Relaxed structures: Pd7Ag6

One point defect at a time was put into Pd7Ag6: Ag vacancy (16-fold site); Ag vacancy (8-fold site). The perfect cell has 52 atoms. Its lattice was held, and the atoms relaxed.

A neutral Ag vacancy (16-fold site) in Pd7Ag6 (R-3m), 52-atom cell, relaxed in r2SCAN:
{"group": "R3m", "cell": {"a": 10.451, "c": 27.46}, "sites": [["Ag", "3a", 0, 0, 0.166], ["Ag", "3a", 0, 0, 0.3492], ["Ag", "3a", 0, 0, 0.4549], ["Ag", "3a", 0, 0, 0.5563], ["Ag", "3a", 0, 0, 0.833], ["Ag", "9b", 0.0005, 0.5002, 0.6524], ["Ag", "9b", 0.0013, 0.5006, 0.45], ["Ag", "9b", 0.0022, 0.5011, 0.3469], ["Ag", "9b", 0.1668, 0.3335, 0.8821], ["Ag", "9b", 0.1669, 0.3338, 0.1672], ["Ag", "9b", 0.1672, 0.3345, 0.4994], ["Pd", "3a", 0, 0, 0], ["Pd", "9b", 0.0028, 0.5014, 0.9997], ["Pd", "9b", 0.0824, 0.1648, 0.2545], ["Pd", "9b", 0.0841, 0.1683, 0.0787], ["Pd", "9b", 0.1649, 0.0824, 0.7439], ["Pd", "9b", 0.1677, 0.0838, 0.9211], ["Pd", "18c", 0.0013, 0.2521, 0.588], ["Pd", "18c", 0.0845, 0.4165, 0.0787]]}

A neutral Ag vacancy (16-fold site) in Pd7Ag6 (R-3m), 52-atom cell, relaxed in PBEsol:
{"group": "R3m", "cell": {"a": 10.346, "c": 27.199}, "sites": [["Ag", "3a", 0, 0, 0.0554], ["Ag", "3a", 0, 0, 0.333], ["Ag", "3a", 0, 0, 0.6661], ["Ag", "3a", 0, 0, 0.8493], ["Ag", "3a", 0, 0, 0.9545], ["Ag", "9b", 0.0003, 0.5002, 0.1521], ["Ag", "9b", 0.0008, 0.5004, 0.8473], ["Ag", "9b", 0.0012, 0.5006, 0.9502], ["Ag", "9b", 0.1667, 0.3335, 0.382], ["Ag", "9b", 0.1669, 0.3339, 0.6671], ["Ag", "9b", 0.1671, 0.3342, 0.9994], ["Pd", "3a", 0, 0, 0.5], ["Pd", "9b", 0.0023, 0.5011, 0.4998], ["Pd", "9b", 0.0824, 0.1649, 0.7547], ["Pd", "9b", 0.0841, 0.1683, 0.5786], ["Pd", "9b", 0.1649, 0.0824, 0.244], ["Pd", "9b", 0.1678, 0.0839, 0.4213], ["Pd", "18c", 0.0013, 0.252, 0.0881], ["Pd", "18c", 0.0844, 0.4164, 0.5785]]}

A neutral Ag vacancy (8-fold site) in Pd7Ag6 (R-3m), 52-atom cell, relaxed in r2SCAN:
{"group": "R3m", "cell": {"a": 10.451, "c": 27.46}, "sites": [["Ag", "3a", 0, 0, 0.1661], ["Ag", "3a", 0, 0, 0.3513], ["Ag", "3a", 0, 0, 0.4604], ["Ag", "3a", 0, 0, 0.6455], ["Ag", "3a", 0, 0, 0.8334], ["Ag", "9b", 0.0006, 0.5003, 0.4503], ["Ag", "9b", 0.0019, 0.5009, 0.3468], ["Ag", "9b", 0.0031, 0.5015, 0.8339], ["Ag", "9b", 0.1668, 0.3335, 0.8828], ["Ag", "9b", 0.1672, 0.3344, 0.9862], ["Ag", "9b", 0.1685, 0.3369, 0.4995], ["Pd", "3a", 0, 0, 0.9998], ["Pd", "9b", 0.0001, 0.5001, 0.9998], ["Pd", "9b", 0.0827, 0.1653, 0.2551], ["Pd", "9b", 0.0843, 0.1686, 0.0783], ["Pd", "9b", 0.1649, 0.0825, 0.7442], ["Pd", "9b", 0.1687, 0.0844, 0.9213], ["Pd", "18c", 0.0011, 0.2478, 0.5872], ["Pd", "18c", 0.0856, 0.4178, 0.0794]]}

A neutral Ag vacancy (8-fold site) in Pd7Ag6 (R-3m), 52-atom cell, relaxed in PBEsol:
{"group": "R3m", "cell": {"a": 10.346, "c": 27.199}, "sites": [["Ag", "3a", 0, 0, 0.1458], ["Ag", "3a", 0, 0, 0.3334], ["Ag", "3a", 0, 0, 0.6661], ["Ag", "3a", 0, 0, 0.8514], ["Ag", "3a", 0, 0, 0.9605], ["Ag", "9b", 0.0005, 0.5003, 0.9505], ["Ag", "9b", 0.0015, 0.5008, 0.8471], ["Ag", "9b", 0.0034, 0.5017, 0.3338], ["Ag", "9b", 0.1667, 0.3335, 0.3827], ["Ag", "9b", 0.1672, 0.3344, 0.4859], ["Ag", "9b", 0.1686, 0.3371, 0.9995], ["Pd", "3a", 0, 0, 0.4997], ["Pd", "9b", 0.0827, 0.1653, 0.7552], ["Pd", "9b", 0.0843, 0.1686, 0.5781], ["Pd", "9b", 0.1649, 0.0825, 0.2441], ["Pd", "9b", 0.1667, 0.3333, 0.8332], ["Pd", "9b", 0.1687, 0.0844, 0.4214], ["Pd", "18c", 0.0011, 0.2478, 0.0874], ["Pd", "18c", 0.0856, 0.4178, 0.5792]]}
